Relaxed structures: TlAlSe2

Biaxial strain was applied to TlAlSe2 in the (100) plane. Positive strain is tensile. The atoms and the rest of the lattice relaxed, so that the only stress is the imposed one.

TlAlSe2 (I4/mcm), +0.75% biaxial strain in the (100) plane, relaxed in PBEsol (ABINIT):
{"group": "Ibam", "cell": {"a": 7.945, "b": 8.049, "c": 6.378}, "sites": [["Al", "4b", 0, 0.5, 0.25], ["Se", "8j", 0.1619, 0.3383, 0.5], ["Tl", "4a", 0, 0, 0.25]]}

TlAlSe2 (I4/mcm), +1.5% biaxial strain in the (100) plane, relaxed in PBEsol (ABINIT):
{"group": "Ibam", "cell": {"a": 7.902, "b": 8.109, "c": 6.425}, "sites": [["Al", "4b", 0, 0.5, 0.25], ["Se", "8j", 0.1614, 0.339, 0.5], ["Tl", "4a", 0, 0, 0.25]]}

TlAlSe2 (I4/mcm), +2.25% biaxial strain in the (100) plane, relaxed in PBEsol (ABINIT):
{"group": "Ibam", "cell": {"a": 7.861, "b": 8.169, "c": 6.473}, "sites": [["Al", "4b", 0, 0.5, 0.25], ["Se", "8j", 0.1609, 0.3398, 0.5], ["Tl", "4a", 0, 0, 0.25]]}

TlAlSe2 (I4/mcm), +2.25% biaxial strain in the (100) plane, other dimensions held, relaxed in PBEsol (ABINIT):
{"group": "Ibam", "cell": {"a": 7.989, "b": 8.169, "c": 6.473}, "sites": [["Al", "4b", 0, 0.5, 0.25], ["Se", "8j", 0.1598, 0.3408, 0.5], ["Tl", "4a", 0, 0, 0.25]]}
